Monoclinic Cs2HfBr2I4 from first principles

Cs2HfBr2I4 was derived from Tl2HfBr2I4 (C2/m) by replacing Tl by Cs.

Method
HSE06: hybrid DFT (our DFT code), gave the structure
r2SCAN: meta-GGA DFT (our DFT code), relaxed for itself
PET-OMat-S: machine-learned potential, relaxed for itself
LAK: meta-GGA DFT (VASP), at the HSE06 geometry

Computing times, on virtual CPUs of a shared AMD EPYC server
Method | k-points | One run
HSE06 (our DFT code) | 3×3×3 | 90 s on 2 CPUs
r2SCAN (our DFT code) | 4×4×4 | 1.8 min on 1 CPU
LAK (VASP) | 4×4×4 | not given
PET-OMat-S | n/a | 1.4 s on 1 CPU
One run is the wall time to compute the 9-atom cell from scratch, at fixed geometry with those k-points, plus any analysis of its bands, orbitals and charges, which differs between methods. Semilocal runs correct the energies, forces and stresses of HSE06 (our DFT code) for a coarse k-mesh, and a single run's time leaves them out.

Spin-orbit coupling is left out of the properties listed below, though the crystal holds I. The formation energy's elemental references include the Br2 molecule and the I2 molecule.

Structure
data_Cs2HfBr2I4
_symmetry_space_group_name_H-M 'C2/m'
_symmetry_Int_Tables_number 12
_cell_length_a 14.141
_cell_length_b 8.382
_cell_length_c 8.452
_cell_angle_alpha 90
_cell_angle_beta 126.48
_cell_angle_gamma 90
loop_
_atom_site_label
_atom_site_fract_x
_atom_site_fract_y
_atom_site_fract_z
Br1 0.2273 0 0.2024
I1 0.0133 0.2413 0.2526
Hf1 0 0 0
Cs1 0.7509 0 0.2345

Hf has 2 Br at 2.59 and 4 I at 2.86 Å.

Properties
Method | Band gap (eV) | Formation energy (eV/atom) | Volume per atom (Å³) | Highest TO phonon at Γ (cm⁻¹)
HSE06 | 3.22 | −1.634 | 44.75 | 200
r2SCAN | 2.54 | −1.762 | 43.08 | 198
PET-OMat-S | n/a | −1.550 | 45.79 | 192
LAK | 2.67 | n/a | n/a | n/a

In HSE06 the gap is nearly direct.

Stability
At 0 K, HSE06 finds a vibration that is very soft or unstable.